Relaxed structures: CoPtAl2

Biaxial strain was applied to CoPtAl2 in the (001) plane. Positive strain is tensile. Indices refer to the conventional cell of the ordered crystal (P4/mmm). The atoms and the rest of the lattice relaxed, so that the only stress is the imposed one.

CoPtAl2 (P4/mmm), -1% biaxial strain in the (001) plane, spin-polarized, relaxed in PBE (GPAW):
{"group": "P4/mmm", "cell": {"a": 2.972, "c": 5.977}, "sites": [["Al", "2g", 0, 0, 0.2727], ["Co", "1d", 0.5, 0.5, 0.5], ["Pt", "1c", 0.5, 0.5, 0]]}

CoPtAl2 (P4/mmm), +1% biaxial strain in the (001) plane, spin-polarized, relaxed in PBE (GPAW):
{"group": "P4/mmm", "cell": {"a": 3.032, "c": 5.829}, "sites": [["Al", "2g", 0, 0, 0.2703], ["Co", "1d", 0.5, 0.5, 0.5], ["Pt", "1c", 0.5, 0.5, 0]]}

CoPtAl2 (P4/mmm), +2% biaxial strain in the (001) plane, spin-polarized, relaxed in PBE (GPAW):
{"group": "P4/mmm", "cell": {"a": 3.062, "c": 5.77}, "sites": [["Al", "2g", 0, 0, 0.2692], ["Co", "1d", 0.5, 0.5, 0.5], ["Pt", "1c", 0.5, 0.5, 0]]}

CoPtAl2 (P4/mmm), +2% biaxial strain in the (001) plane, other dimensions held, spin-polarized, relaxed in PBE (GPAW):
{"group": "P4/mmm", "cell": {"a": 3.062, "c": 5.899}, "sites": [["Al", "2g", 0, 0, 0.27], ["Co", "1d", 0.5, 0.5, 0.5], ["Pt", "1c", 0.5, 0.5, 0]]}
